Relaxed structures: Ba2ScTaO6

In Ba2ScTaO6, one O atom in 24 (site 1 of 5) was replaced by N or Cl. All runs used one cell of 40 atoms, in which the atoms and the lattice relaxed.

N substituting for O (site 1 of 5) in Ba2ScTaO6 (Pmm2), 1 in 24, spin-polarized, relaxed in PBEsol (VASP):
{"group": "Amm2", "cell": {"a": 8.264, "b": 16.417, "c": 8.168}, "sites": [["Ba", "4c", 0.266, 0, 0.4088], ["Ba", "4c", 0.266, 0, 0.9137], ["Ba", "8f", 0.2639, 0.25, 0.9112], ["N", "2a", 0, 0, 0.6608], ["O", "2a", 0, 0, 0.1607], ["O", "2b", 0.5, 0, 0.161], ["O", "2b", 0.5, 0, 0.661], ["O", "4d", 0, 0.1263, 0.4104], ["O", "4d", 0, 0.1263, 0.9112], ["O", "4d", 0, 0.2469, 0.1607], ["O", "4e", 0.5, 0.1249, 0.9109], ["O", "4e", 0.5, 0.1249, 0.411], ["O", "4e", 0.5, 0.2498, 0.161], ["O", "8f", 0.2369, 0.1277, 0.6607], ["O", "8f", 0.2372, 0.1236, 0.1607], ["Sc", "4e", 0.5, 0.125, 0.161], ["Sc", "4e", 0.5, 0.1255, 0.661], ["Ta", "4d", 0, 0.1202, 0.6617], ["Ta", "4d", 0, 0.1265, 0.1616]]}

Cl substituting for O (site 1 of 5) in Ba2ScTaO6 (Pmm2), 1 in 24, spin-polarized, relaxed in PBEsol (VASP):
{"group": "Cmmm", "cell": {"a": 8.151, "b": 16.916, "c": 8.244}, "sites": [["Ba", "8m", 0.25, 0.25, 0.274], ["Ba", "8o", 0.2446, 0, 0.2763], ["Cl", "2b", 0, 0.5, 0], ["O", "2a", 0, 0, 0], ["O", "2c", 0, 0.5, 0.5], ["O", "2d", 0, 0, 0.5], ["O", "4i", 0, 0.2422, 0], ["O", "4j", 0, 0.2495, 0.5], ["O", "8n", 0, 0.1221, 0.2372], ["O", "8n", 0, 0.3691, 0.2349], ["O", "8p", 0.2491, 0.3682, 0], ["O", "8q", 0.2499, 0.3758, 0.5], ["Sc", "4j", 0, 0.1256, 0.5], ["Sc", "4j", 0, 0.3748, 0.5], ["Ta", "4i", 0, 0.121, 0], ["Ta", "4i", 0, 0.3547, 0]]}
